Tetragonal Sc4MoAl3 from first principles

The starting structure is a calculated one from the Alexandria database (agm006078587).

r2SCAN: meta-GGA DFT (our DFT code), gave the structure
PBEsol: plane-wave DFT (our DFT code), relaxed for itself

Computing times, on virtual CPUs of a shared Intel Xeon server
Method | k-points | One run
r2SCAN (our DFT code) | 8×8×8 | 77 s on 1 CPU
PBEsol (our DFT code) | 8×8×8 | 53 s on 1 CPU
SCAN (VASP) | 8×8×8 | not given
OFR2 (VASP) | 8×8×8 | not given
HSE06 (our DFT code) | 7×7×7 | 52 s on 6 CPUs
HISS (our DFT code) | 7×7×7 | 60 s on 6 CPUs
PBEsol+DMFT (w2dynamics) | 8×8×8 | not given
One run is the wall time to compute the 8-atom cell from scratch, at fixed geometry with those k-points, plus any analysis of its bands, orbitals and charges, which differs between methods. DMFT's k-points and times are for primitive cells, which can have fewer atoms, and one run covers its bands and all the iterations of its loop.

The resistivity is only the part that phonons cause in a perfect, ordered crystal, by the Boltzmann equation with harmonic phonons and no thermal expansion. In tests, half of 74 compounds measured 1.1 to 2 times r2SCAN's value, or 1.2 to 2.1 times PBEsol's, in part from their defects. A quarter measured more, carbides often several times as much, and a few about a third less than was computed. The mean over directions is the inverse of the mean conductivity, and is near a polycrystal's value.

data_Sc4MoAl3
_symmetry_space_group_name_H-M 'I4/mmm'
_symmetry_Int_Tables_number 139
_cell_length_a 4.769
_cell_length_b 4.769
_cell_length_c 13.426
_cell_angle_alpha 90
_cell_angle_beta 90
_cell_angle_gamma 90
loop_
_atom_site_label
_atom_site_fract_x
_atom_site_fract_y
_atom_site_fract_z
Al1 0 0 0.5
Al2 0 0 0.2439
Sc1 0 0.5 0.1201
Mo1 0 0 0

At 0 K, r2SCAN finds no imaginary vibration in a supercell of 216 atoms.

Property | Method and value
Formation energy (eV/atom) | r2SCAN gives −0.401, PBEsol gives −0.367
Volume per atom (Å³) | r2SCAN gives 19.08, PBEsol gives 18.58
Resistivity from phonons at 300 K (mean over directions), in μΩ cm | r2SCAN gives 32.6, PBEsol gives 33.7
Bulk modulus (GPa) | PBEsol gives 93

It has no band gap in r2SCAN. It has none in HSE06 or HISS either. Dynamical mean-field theory (PBEsol+DMFT in w2dynamics; U = 3.2 eV and J = 0.53 eV on Mo d) describes the paramagnet at 600 K. Such results depend on U and J. The paramagnet is a Fermi liquid. It has a mass enhancement of 1.0 and no large unscreened d moment.